Relaxed structures: InAl4PAs4

In InAl4PAs4, one P atom in 5 was replaced by Si or Se. All runs used one cell of 50 atoms, in which the atoms and the lattice relaxed.

InAl4PAs4 (Cm), relaxed in r2SCAN:
{"group": "Cm", "cell": {"a": 13.409, "b": 4.039, "c": 9.919, "beta": 119.53}, "sites": [["Al", "2a", 0.1086, 0.5, 0.4044], ["Al", "2a", 0.1955, 0, 0.7921], ["Al", "2a", 0.3978, 0, 0.6011], ["Al", "2a", 0.4959, 0.5, 0.996], ["As", "2a", 0.0136, 0, 0.2543], ["As", "2a", 0.0958, 0.5, 0.644], ["As", "2a", 0.1901, 0, 0.0346], ["As", "2a", 0.396, 0, 0.8488], ["In", "2a", 0.3027, 0.5, 0.2079], ["P", "2a", 0.3041, 0.5, 0.467]]}

Si substituting for P in InAl4PAs4 (Cm), 1 in 5, relaxed in r2SCAN:
50
Lattice="4.8833 0 -8.6454 -8.5523 0 -8.6491 -6.7178 10.1086 -0.0019" pbc="T T T"
In -7.344 4.055 -15.508
In -7.337 8.105 -15.496
As -4.749 4.056 -15.108
As -11.467 10.096 -15.11
Al -4.219 2.022 -13.815
Al -10.898 8.089 -13.801
P -8.581 4.033 -13.265
P -8.58 8.048 -13.258
Si -1.874 2.022 -13.22
Al -7.974 6.043 -12.103
Al -7.964 10.064 -12.099
As -5.55 2.022 -11.723
As -5.524 6.063 -11.73
As -5.508 10.091 -11.716
Al -4.899 0.002 -10.457
Al -4.899 4.042 -10.457
Al -4.892 8.076 -10.443
As -9.2 6.067 -9.955
As -2.482 8.085 -9.953
As -2.49 4.06 -9.941
As -9.208 10.092 -9.943
Al -1.869 2.022 -8.696
Al -8.584 4.041 -8.684
Al -1.872 6.073 -8.669
Al -8.589 8.079 -8.671
As -6.162 0.014 -8.364
As 0.55 2.022 -8.352
As -6.162 4.029 -8.364
As 0.547 6.081 -8.355
As -6.171 8.071 -8.357
In -5.509 10.097 -6.861
In -5.515 2.022 -6.804
In -5.503 6.048 -6.849
As -2.889 2.022 -6.462
As -2.901 6.064 -6.44
As -9.619 8.088 -6.442
Al -2.35 0.005 -5.152
Al -2.35 4.038 -5.152
Al -9.064 6.063 -5.153
P -0.028 0.011 -4.616
P -6.746 6.104 -4.611
Al -6.13 4.088 -3.452
Al -6.14 8.109 -3.456
Al 0.56 2.022 -3.444
As -3.674 4.062 -3.069
As -3.689 8.089 -3.083
Al -3.082 2.022 -1.808
Al -3.058 6.076 -1.796
As -0.669 2.022 -1.303
Al -0.032 0.002 -0.035

Si substituting for P in InAl4PAs4 (Cm), 1 in 5, relaxed in PBEsol:
50
Lattice="4.8756 0 -8.629 -8.5386 0 -8.6326 -6.7071 10.0966 -0.0018" pbc="T T T"
In -7.333 4.052 -15.477
In -7.327 8.097 -15.465
As -4.746 4.05 -15.078
As -11.453 10.086 -15.08
Al -4.21 2.019 -13.787
Al -10.879 8.081 -13.774
Si -1.87 2.019 -13.191
P -8.565 4.027 -13.244
P -8.564 8.038 -13.236
Al -7.962 6.033 -12.085
Al -7.952 10.049 -12.08
As -5.543 2.019 -11.702
As -5.516 6.056 -11.708
As -5.502 10.078 -11.694
Al -4.89 0.002 -10.438
Al -4.89 4.037 -10.438
Al -4.883 8.066 -10.423
As -2.483 4.057 -9.925
As -9.182 6.059 -9.938
As -2.474 8.076 -9.936
As -9.19 10.078 -9.927
Al -1.866 2.019 -8.682
Al -8.57 4.036 -8.668
Al -8.577 8.069 -8.652
Al -1.87 6.067 -8.65
As -6.148 0.018 -8.342
As 0.552 2.019 -8.329
As -6.148 4.02 -8.342
As 0.548 6.075 -8.334
As -6.159 8.06 -8.335
In -5.508 2.019 -6.784
In -5.496 6.038 -6.834
In -5.501 10.083 -6.846
As -2.89 2.019 -6.452
As -2.902 6.058 -6.426
As -9.61 8.078 -6.428
Al -2.345 0.007 -5.143
Al -2.345 4.032 -5.143
Al -9.047 6.054 -5.144
P -0.026 0.012 -4.611
P -6.732 6.098 -4.605
Al -6.13 8.102 -3.454
Al 0.557 2.019 -3.441
Al -6.12 4.086 -3.449
As -3.67 4.058 -3.063
As -3.685 8.079 -3.077
Al -3.08 2.019 -1.805
Al -3.051 6.069 -1.792
As -0.669 2.019 -1.302
Al -0.031 0.003 -0.035

Se substituting for P in InAl4PAs4 (Cm), 1 in 5, relaxed in r2SCAN:
50
Lattice="4.893 0 -8.6443 -8.5197 0 -8.62 -6.7063 10.131 0.0122" pbc="T T T"
In -7.3 4.055 -15.453
In -7.283 8.086 -15.454
As -4.689 4.065 -15.069
As -11.396 10.119 -15.057
Al -4.277 2.026 -13.796
Al -10.864 8.097 -13.755
Se -1.827 2.026 -13.24
P -8.541 4.049 -13.216
P -8.547 8.08 -13.227
Al -7.944 6.065 -12.06
Al -1.206 4.179 -12.004
Al -7.912 10.004 -11.992
As 1.224 0.001 -11.709
As -5.5 2.026 -11.679
As -5.496 6.086 -11.703
Al -4.885 4.069 -10.433
Al -4.879 8.101 -10.419
Al -11.591 10.114 -10.42
As -2.476 4.055 -9.918
As -9.175 6.078 -9.92
As -2.468 8.106 -9.933
As -9.182 10.128 -9.906
Al 4.842 0.004 -8.687
Al -1.827 2.026 -8.672
Al -8.571 4.048 -8.663
Al -1.846 6.089 -8.664
Al -8.552 8.095 -8.652
As 0.58 2.026 -8.333
As -6.153 4.094 -8.341
As 0.568 6.074 -8.338
As -6.138 8.109 -8.326
As -12.86 10.089 -8.329
In -5.367 2.026 -7.022
In -5.469 6.097 -6.821
In -5.487 10.129 -6.821
As -2.833 2.026 -6.427
As -2.872 6.08 -6.435
As -9.579 8.104 -6.423
Al -2.33 4.066 -5.139
Al -9.05 6.086 -5.123
Al -9.037 10.118 -5.127
P -0.022 0.004 -4.596
P -6.734 6.104 -4.595
Al 0.568 2.026 -3.449
Al -6.131 8.119 -3.428
As -3.669 4.052 -3.065
As -3.683 8.097 -3.07
Al -3.069 2.026 -1.786
Al -3.066 6.083 -1.786
As -0.657 2.026 -1.306

Se substituting for P in InAl4PAs4 (Cm), 1 in 5, relaxed in PBEsol:
50
Lattice="4.8864 0 -8.6279 -8.5064 0 -8.6026 -6.6964 10.123 0.0127" pbc="T T T"
In -7.288 4.051 -15.417
In -7.27 8.077 -15.418
As -4.685 4.064 -15.04
As -11.381 10.109 -15.027
Al -4.267 2.025 -13.768
Al -10.845 8.09 -13.728
Se -1.816 2.025 -13.224
P -8.525 4.045 -13.192
P -8.532 8.071 -13.205
Al -1.204 4.174 -11.986
Al -7.932 6.06 -12.041
Al -7.9 9.998 -11.974
As 1.224 0.002 -11.687
As -5.492 2.025 -11.652
As -5.489 6.083 -11.68
Al -4.878 4.067 -10.411
Al -4.872 8.095 -10.398
Al -11.574 10.105 -10.398
As -2.472 -0.001 -9.899
As -2.472 4.05 -9.899
As -9.159 6.073 -9.903
As -2.463 8.099 -9.916
Al 4.832 0.005 -8.672
Al -1.823 2.025 -8.653
Al -8.561 4.044 -8.647
Al -1.843 6.083 -8.65
Al -8.539 8.089 -8.637
As 0.584 2.025 -8.307
As -6.144 4.096 -8.317
As 0.57 6.068 -8.315
As -6.126 8.104 -8.302
As -12.84 10.076 -8.304
In -5.361 2.025 -7.007
In -5.46 6.095 -6.803
In -5.478 10.121 -6.802
As -2.832 2.025 -6.412
As -2.871 6.075 -6.424
As -9.567 8.097 -6.411
Al -2.325 4.064 -5.129
Al -9.035 6.082 -5.112
Al -9.021 10.108 -5.117
P -0.019 0.004 -4.589
P -6.722 6.101 -4.589
Al 0.568 2.025 -3.449
Al -6.122 8.113 -3.425
As -3.662 4.047 -3.059
As -3.679 8.09 -3.064
Al -3.064 2.025 -1.781
Al -3.062 6.077 -1.783
As -0.653 2.025 -1.308
